Computed properties of Hf2TaS4Se2 (P3m1)

The starting structure is that of HfS2 (P-3m1), with 1/3 of the S replaced by Se and 1/3 of the Hf replaced by Ta in one ordered arrangement.

Method
We optimised the atoms and lattice with plane-wave PBE+D3(BJ) in VASP, keeping the symmetry. For comparison we relaxed it with LDA (GPAW).

Computing times, on virtual CPUs of a shared server
Method | k-points | One run
PBE+D3(BJ) (VASP) | 10×10×2 | not given
LDA (GPAW) | 10×10×2 | 2.1 min on 2 CPUs
r2SCAN+rVV10 (VASP) | 10×10×2 | not given
One run is the wall time to compute the 9-atom cell from scratch, at fixed geometry with those k-points, plus any analysis of its bands, orbitals and charges, which differs between methods.

The density of states is a broadened average over interpolated bands, and can be 20% or more from the value at the Fermi level itself. The formation energy's elemental references include the S8 molecule.

Structure
The crystal is trigonal (P3m1). Its primitive cell in POSCAR format:
Hf2TaS4Se2
1.0
3.5475 0 0
-1.7738 3.0723 0
0 0 17.614
S Se Hf Ta
4 2 2 1
Direct
0.6667 0.3333 0.5812
0.3333 0.6667 0.4238
0.6667 0.3333 0.9094
0.3333 0.6667 0.7491
0.6667 0.3333 0.2496
0.3333 0.6667 0.0872
0 0 0.9918
0 0 0.6652
0 0 0.3427

Properties
Property | Method and value
Formation energy (eV/atom) | PBE+D3(BJ) gives −1.370
Volume per atom (Å³) | PBE+D3(BJ) gives 21.33, LDA gives 20.48
Density of states at E_F (states/eV per atom) | PBE+D3(BJ) gives 0.29, LDA gives 0.28

It has no band gap in PBE+D3(BJ).